Relaxed structures: MnFe11Pt2Pd2

One point defect at a time was put into MnFe11Pt2Pd2: Fe vacancy (site 5 of 7); Mn-on-Pd antisite. The perfect cell has 32 atoms. Its lattice was held, and the atoms relaxed.

MnFe11Pt2Pd2 (Amm2), spin-polarized, relaxed in PBEsol:
{"group": "Amm2", "cell": {"a": 3.792, "b": 14.78, "c": 7.127}, "sites": [["Fe", "2a", 0, 0, 0.8766], ["Fe", "2b", 0.5, 0, 0.1111], ["Fe", "2b", 0.5, 0, 0.6404], ["Fe", "4d", 0, 0.249, 0.3748], ["Fe", "4e", 0.5, 0.1276, 0.3746], ["Fe", "4e", 0.5, 0.1294, 0.8752], ["Fe", "4e", 0.5, 0.2489, 0.6249], ["Mn", "2a", 0, 0, 0.3737], ["Pd", "4d", 0, 0.1244, 0.6265], ["Pt", "4d", 0, 0.1261, 0.1231]]}

A neutral Fe vacancy (site 5 of 7) in MnFe11Pt2Pd2 (Amm2), 32-atom cell, spin-polarized, relaxed in PBEsol:
31
Lattice="0 0 7.127 -7.5834 0 0 3.7917 -7.3898 3.5635" pbc="T T T"
Fe -5.688 -0.014 0.671
Pt -3.818 -1.869 0.905
Pt 0.026 -1.869 0.905
Fe -1.896 -0.001 0.922
Fe -1.896 -5.486 2.684
Fe 1.896 -5.521 2.667
Fe -3.923 -3.657 2.675
Fe 0.131 -3.657 2.675
Fe -1.896 -1.789 2.667
Mn -7.403 -0.016 2.663
Mn -3.972 -0.016 2.663
Fe -1.896 -3.656 4.285
Pt -3.788 -5.528 4.436
Pt -0.004 -5.528 4.436
Pd -3.844 -1.844 4.426
Pd 0.053 -1.844 4.426
Fe -1.896 -0.007 4.425
Fe 1.896 -3.702 4.545
Fe 1.896 -5.582 6.236
Fe -1.896 -5.431 6.231
Fe -3.716 -3.702 6.231
Fe -0.076 -3.702 6.231
Fe -1.896 -1.941 6.219
Fe -3.705 -0.019 6.243
Fe -0.087 -0.019 6.243
Fe -5.688 -1.921 6.253
Pd -3.787 -5.545 8.032
Pd -0.005 -5.545 8.032
Fe 1.896 -3.708 7.952
Fe -1.896 -3.687 8.185
Fe -1.896 -7.379 8.271

A neutral Mn-on-Pd antisite in MnFe11Pt2Pd2 (Amm2), 32-atom cell, spin-polarized, relaxed in PBEsol (doubtful):
32
Lattice="0 0 7.127 -7.5834 0 0 3.7917 -7.3898 3.5635" pbc="T T T"
Fe -5.701 -0.017 0.796
Fe -1.883 -0.017 0.796
Fe -1.898 -5.475 2.675
Fe 1.898 -5.475 2.675
Fe -3.792 -3.67 2.69
Fe 0 -3.637 2.721
Fe -5.711 -1.893 2.708
Fe -1.872 -1.893 2.708
Mn 0 -0.057 2.729
Mn -3.792 -0.015 2.676
Pt -3.792 -5.547 4.446
Pt 0 -5.54 4.441
Fe -1.866 -3.66 4.46
Fe 1.866 -3.66 4.46
Pd -3.792 -1.844 4.471
Mn 0 -1.837 4.46
Fe -5.706 -0.022 4.557
Fe -1.877 -0.022 4.557
Fe -1.897 -5.502 6.231
Fe 1.897 -5.502 6.231
Fe -3.792 -3.696 6.215
Fe 0 -3.67 6.19
Fe -5.728 -1.902 6.199
Fe -1.856 -1.902 6.199
Fe -3.792 -0.009 6.23
Fe 0 -0.037 6.193
Pd -3.792 -5.533 8.026
Pd 0 -5.531 8.028
Fe -1.882 -3.691 8.01
Fe 1.882 -3.691 8.01
Pt -3.792 -1.867 7.999
Pt 0 -1.863 8.008
